Relaxed structures: Hf4Sn4Ge8SO31

A second S atom was put on O sites at different distances from the first, in S-doped HfSnGe2O8. All runs used one cell of 48 atoms, in which the atoms and the lattice relaxed.

Hf4Sn4Ge8SO31 (Cm), relaxed in PBEsol:
{"group": "Cm", "cell": {"a": 9.319, "b": 12.333, "c": 10.347, "beta": 116.02}, "sites": [["Ge", "2a", 0.4946, 0.5, 0.7388], ["Ge", "2a", 0.4988, 0, 0.7409], ["Ge", "4b", 0.1289, 0.3768, 0.5098], ["Ge", "4b", 0.1462, 0.1347, 0.5217], ["Ge", "4b", 0.4981, 0.2501, 0.741], ["Hf", "4b", 0.3588, 0.1277, 0.9831], ["Hf", "4b", 0.3705, 0.3757, 0.9915], ["O", "2a", 0.0019, 0.5, 0.0838], ["O", "2a", 0.0195, 0, 0.0977], ["O", "2a", 0.2068, 0, 0.8823], ["O", "2a", 0.2104, 0.5, 0.8862], ["O", "2a", 0.2746, 0.5, 0.6013], ["O", "2a", 0.2818, 0, 0.6104], ["O", "2a", 0.499, 0, 0.4155], ["O", "4b", 0.0027, 0.2514, 0.4194], ["O", "4b", 0.014, 0.2503, 0.0964], ["O", "4b", 0.0471, 0.3753, 0.6473], ["O", "4b", 0.0496, 0.1274, 0.6501], ["O", "4b", 0.197, 0.3732, 0.3627], ["O", "4b", 0.2092, 0.2531, 0.8844], ["O", "4b", 0.2296, 0.1304, 0.3788], ["O", "4b", 0.2779, 0.2544, 0.6077], ["O", "4b", 0.2833, 0.375, 0.1467], ["O", "4b", 0.2966, 0.1237, 0.1554], ["O", "4b", 0.4503, 0.1272, 0.8316], ["O", "4b", 0.4522, 0.3758, 0.8328], ["S", "2a", 0.4979, 0.5, 0.3828], ["Sn", "2a", 0.2165, 0.5, 0.2456], ["Sn", "2a", 0.2543, 0, 0.2674], ["Sn", "4b", 0.2601, 0.2511, 0.2629]]}

Hf2Sn2Ge4SO15 (Cm), close pair, relaxed in PBEsol:
{"group": "Cm", "cell": {"a": 9.433, "b": 12.557, "c": 10.387, "beta": 116.45}, "sites": [["Ge", "2a", 0.0426, 0.5, 0.723], ["Ge", "2a", 0.4939, 0.5, 0.7424], ["Ge", "4b", 0.134, 0.3778, 0.5039], ["Ge", "4b", 0.1382, 0.1446, 0.5149], ["Ge", "4b", 0.4951, 0.2597, 0.7499], ["Hf", "4b", 0.361, 0.1279, 0.9797], ["Hf", "4b", 0.3712, 0.3734, 0.997], ["O", "2a", 0.0027, 0.5, 0.0786], ["O", "2a", 0.0149, 0, 0.1005], ["O", "2a", 0.2053, 0, 0.8869], ["O", "2a", 0.2123, 0.5, 0.8928], ["O", "2a", 0.2771, 0.5, 0.5973], ["O", "2a", 0.4991, 0, 0.4151], ["O", "4b", 0.0121, 0.2491, 0.1008], ["O", "4b", 0.044, 0.1315, 0.6512], ["O", "4b", 0.0644, 0.374, 0.6476], ["O", "4b", 0.1933, 0.3738, 0.3553], ["O", "4b", 0.2102, 0.2522, 0.8893], ["O", "4b", 0.2217, 0.1297, 0.3727], ["O", "4b", 0.2768, 0.2597, 0.5987], ["O", "4b", 0.2813, 0.3736, 0.1465], ["O", "4b", 0.2952, 0.1236, 0.1539], ["O", "4b", 0.4486, 0.3819, 0.8355], ["O", "4b", 0.4487, 0.1511, 0.8372], ["O", "4b", 0.4984, 0.2452, 0.4145], ["S", "2a", 0.2888, 0, 0.6525], ["S", "2a", 0.4941, 0.5, 0.392], ["Sn", "2a", 0.2176, 0.5, 0.241], ["Sn", "2a", 0.2532, 0, 0.2634], ["Sn", "4b", 0.2551, 0.2493, 0.2586]]}

Hf2Sn2Ge4SO15 (Cm), middle pair, relaxed in PBEsol:
{"group": "Cm", "cell": {"a": 9.426, "b": 12.422, "c": 10.342, "beta": 115.46}, "sites": [["Ge", "2a", 0.4562, 0, 0.4624], ["Ge", "2a", 0.4984, 0.5, 0.492], ["Ge", "4b", 0.1221, 0.1248, 0.2555], ["Ge", "4b", 0.1275, 0.3752, 0.2588], ["Ge", "4b", 0.4844, 0.262, 0.4824], ["Hf", "2a", 0.2532, 0.5, 0.0061], ["Hf", "2a", 0.275, 0, 0.0211], ["Hf", "4b", 0.2641, 0.253, 0.0146], ["O", "2a", 0.0703, 0.5, 0.345], ["O", "2a", 0.0737, 0, 0.3496], ["O", "2a", 0.1713, 0, 0.164], ["O", "2a", 0.1717, 0.5, 0.1656], ["O", "2a", 0.3361, 0, 0.8477], ["O", "2a", 0.3575, 0.5, 0.864], ["O", "2a", 0.3739, 0, 0.6111], ["O", "2a", 0.436, 0.5, 0.6427], ["O", "4b", 0.0728, 0.2473, 0.3481], ["O", "4b", 0.1128, 0.3743, 0.9027], ["O", "4b", 0.1214, 0.1232, 0.5826], ["O", "4b", 0.1274, 0.1248, 0.911], ["O", "4b", 0.1722, 0.2527, 0.1661], ["O", "4b", 0.3363, 0.1264, 0.3837], ["O", "4b", 0.346, 0.2479, 0.8552], ["O", "4b", 0.3468, 0.3787, 0.3945], ["O", "4b", 0.4002, 0.2548, 0.6244], ["O", "4b", 0.4144, 0.3771, 0.1137], ["O", "4b", 0.4179, 0.1274, 0.1175], ["S", "4b", 0.1233, 0.3763, 0.6125], ["Sn", "4b", 0.3684, 0.1258, 0.7333], ["Sn", "4b", 0.4052, 0.3755, 0.7579]]}

Hf2Sn2Ge4SO15 (Cm), far pair, relaxed in PBEsol:
{"group": "Cm", "cell": {"a": 9.363, "b": 12.427, "c": 10.408, "beta": 115.26}, "sites": [["Ge", "2a", 0.0226, 0, 0.7626], ["Ge", "2a", 0.4987, 0, 0.7421], ["Ge", "4b", 0.0005, 0.2498, 0.7429], ["Ge", "4b", 0.1091, 0.3686, 0.4995], ["Ge", "4b", 0.1518, 0.1329, 0.5263], ["Hf", "4b", 0.3671, 0.3763, 0.9904], ["Hf", "4b", 0.3682, 0.1302, 0.9896], ["O", "2a", 0.0062, 0.5, 0.0825], ["O", "2a", 0.0171, 0, 0.0947], ["O", "2a", 0.2106, 0.5, 0.8817], ["O", "2a", 0.2202, 0, 0.8959], ["O", "2a", 0.2843, 0, 0.611], ["O", "2a", 0.4855, 0, 0.4134], ["O", "4b", 0.0143, 0.2468, 0.0938], ["O", "4b", 0.0434, 0.373, 0.6475], ["O", "4b", 0.0672, 0.1297, 0.6624], ["O", "4b", 0.1687, 0.3685, 0.3419], ["O", "4b", 0.2132, 0.2528, 0.8885], ["O", "4b", 0.2237, 0.1304, 0.3748], ["O", "4b", 0.2786, 0.2525, 0.6039], ["O", "4b", 0.2852, 0.3758, 0.1485], ["O", "4b", 0.2975, 0.1241, 0.1561], ["O", "4b", 0.4529, 0.1265, 0.8336], ["O", "4b", 0.4602, 0.373, 0.8393], ["O", "4b", 0.4945, 0.2545, 0.4212], ["S", "2a", 0.2923, 0.5, 0.5778], ["S", "2a", 0.4972, 0.5, 0.3886], ["Sn", "2a", 0.2163, 0.5, 0.2481], ["Sn", "2a", 0.2477, 0, 0.2635], ["Sn", "4b", 0.2547, 0.2507, 0.2588]]}
